Sn2SiC3 (Cm)

This crystal was built from Ge2SiC3 (Cm; itself made from C by substitution) by replacing Ge by Sn.

How was it computed?
We optimised the atoms and lattice with plane-wave PBEsol in VASP, keeping the symmetry. For comparison we relaxed it with the machine-learned potential PET-OMat-S.

Computing times, on virtual CPUs of a shared server
Method | k-points | One run
PBEsol (VASP) | 13×9×13 | 4.3 min on 2 CPUs
PET-OMat-S | n/a | under 1 s on 1 CPU
One run is the wall time to compute the 6-atom cell from scratch, at fixed geometry with those k-points, plus any analysis of its bands, orbitals and charges, which differs between methods.

The cell's proportions changed by 23% as it relaxed. A machine-learned potential finds that this structure, once disturbed, distorts and gains at least 61 meV per atom. The density of states is a broadened average over interpolated bands, and can be 20% or more from the value at the Fermi level itself. The formation energy's elemental references include diamond-cubic C.

What does the calculation predict?
Property | PBEsol | PET-OMat-S
Formation energy (eV/atom) | 0.502 | 0.475
Volume per atom (Å³) | 16.68 | 17.39
Density of states at E_F (states/eV per atom) | 0.24 | n/a

It has no band gap in PBEsol, and the states at the Fermi level are mainly Sn p and C p.

What is known of its stability?
At 0 K, PET-OMat-S finds it unstable, with imaginary vibration at the zone centre (down to 45i cm⁻¹). In PBEsol it is unstable against its elements.

Where are the atoms?
The crystal is monoclinic, Cm (No. 8), with a = 15.347 Å, b = 2.853 Å, c = 4.800 Å, β = 107.8°. Its sites are C 2a (0.2478, 0, 0.246), 2a (0.7228, 0, 0.655), 2a (0.2321, 0, 0.514); Si 2a (0.7754, 0, 0.064); Sn 2a (0.9548, 0, 0.095), 2a (0.5670, 0, 0.677).